Relaxed structures: Lu6TaO12

Biaxial strain was applied to Lu6TaO12 in the (0001) plane. Positive strain is tensile. Indices refer to the conventional cell of the ordered crystal (R-3). The atoms and the rest of the lattice relaxed, so that the only stress is the imposed one.

Lu6TaO12 (R-3), relaxed in r2SCAN (VASP):
{"group": "R-3", "cell": {"a": 9.628, "c": 9.119}, "sites": [["Lu", "18f", 0.0458, 0.2587, 0.6481], ["O", "18f", 0.0337, 0.2207, 0.3986], ["O", "18f", 0.0376, 0.1935, 0.8866], ["Ta", "3a", 0, 0, 0]]}

Lu6TaO12 (R-3), -1% biaxial strain in the (0001) plane, relaxed in r2SCAN (VASP):
{"group": "R-3", "cell": {"a": 9.533, "c": 9.183}, "sites": [["Lu", "18f", 0.0462, 0.259, 0.6483], ["O", "18f", 0.0344, 0.2208, 0.3996], ["O", "18f", 0.0388, 0.1946, 0.8866], ["Ta", "3a", 0, 0, 0]]}

Lu6TaO12 (R-3), -1% biaxial strain in the (0001) plane, relaxed in PBEsol (VASP):
{"group": "R-3", "cell": {"a": 9.483, "c": 9.146}, "sites": [["Lu", "18f", 0.0463, 0.2595, 0.6475], ["O", "18f", 0.0347, 0.2207, 0.3997], ["O", "18f", 0.0391, 0.1953, 0.8861], ["Ta", "3a", 0, 0, 0]]}

Lu6TaO12 (R-3), -2% biaxial strain in the (0001) plane, relaxed in r2SCAN (VASP):
{"group": "R-3", "cell": {"a": 9.436, "c": 9.251}, "sites": [["Lu", "18f", 0.0464, 0.2592, 0.6484], ["O", "18f", 0.035, 0.2209, 0.4008], ["O", "18f", 0.0399, 0.1955, 0.8865], ["Ta", "3a", 0, 0, 0]]}

Lu6TaO12 (R-3), -2% biaxial strain in the (0001) plane, relaxed in PBEsol (VASP):
{"group": "R-3", "cell": {"a": 9.387, "c": 9.215}, "sites": [["Lu", "18f", 0.0466, 0.2597, 0.6477], ["O", "18f", 0.0353, 0.2208, 0.4009], ["O", "18f", 0.0402, 0.1962, 0.886], ["Ta", "3a", 0, 0, 0]]}

Lu6TaO12 (R-3), -3% biaxial strain in the (0001) plane, relaxed in r2SCAN (VASP):
{"group": "R-3", "cell": {"a": 9.34, "c": 9.322}, "sites": [["Lu", "18f", 0.0466, 0.2594, 0.6483], ["O", "18f", 0.0355, 0.2211, 0.402], ["O", "18f", 0.0411, 0.1964, 0.8863], ["Ta", "3a", 0, 0, 0]]}

Lu6TaO12 (R-3), -3% biaxial strain in the (0001) plane, relaxed in PBEsol (VASP):
{"group": "R-3", "cell": {"a": 9.291, "c": 9.29}, "sites": [["Lu", "18f", 0.0468, 0.2599, 0.648], ["O", "18f", 0.0358, 0.2211, 0.4022], ["O", "18f", 0.0412, 0.1971, 0.8859], ["Ta", "3a", 0, 0, 0]]}

Lu6TaO12 (R-3), -3% biaxial strain in the (0001) plane, other dimensions held, relaxed in r2SCAN (VASP):
{"group": "R-3", "cell": {"a": 9.34, "c": 9.12}, "sites": [["Lu", "18f", 0.047, 0.2599, 0.6477], ["O", "18f", 0.0355, 0.2207, 0.4004], ["O", "18f", 0.0417, 0.1966, 0.8856], ["Ta", "3a", 0, 0, 0]]}

Lu6TaO12 (R-3), -3% biaxial strain in the (0001) plane, other dimensions held, relaxed in PBEsol (VASP):
{"group": "R-3", "cell": {"a": 9.291, "c": 9.079}, "sites": [["Lu", "18f", 0.0471, 0.2605, 0.6473], ["O", "18f", 0.0357, 0.2205, 0.4005], ["O", "18f", 0.042, 0.1974, 0.8852], ["Ta", "3a", 0, 0, 0]]}
